Relaxed structures: PrPd2Si2

Films of PrPd2Si2 with (100) faces were cut to different thicknesses. Each has the bulk's composition, and bare surfaces. The in-plane lattice was held at the bulk's, and all atoms relaxed.

PrPd2Si2 (I4/mmm), spin-polarized, not the ground state, relaxed in PBEsol (VASP):
{"group": "I4/mmm", "cell": {"a": 4.132, "c": 10.006}, "sites": [["Pd", "4d", 0, 0.5, 0.25], ["Pr", "2a", 0, 0, 0], ["Si", "4e", 0, 0, 0.3828]]}

The (100) surface of PrPd2Si2 (I4/mmm), 4.1 Å film, spin-polarized, not the ground state, relaxed in PBEsol (VASP):
10
Lattice="10.0064 0 0 0 4.1316 0 0 0 15.0614" pbc="T T F"
Si 1.216 2.066 6.376
Si 8.791 2.066 6.376
Pd 2.371 0 6.647
Pd 7.635 0 6.647
Pr 5.003 2.066 6.738
Pr 0 0 8.323
Pd 2.632 2.066 8.414
Pd 7.374 2.066 8.414
Si 3.787 0 8.685
Si 6.219 0 8.685
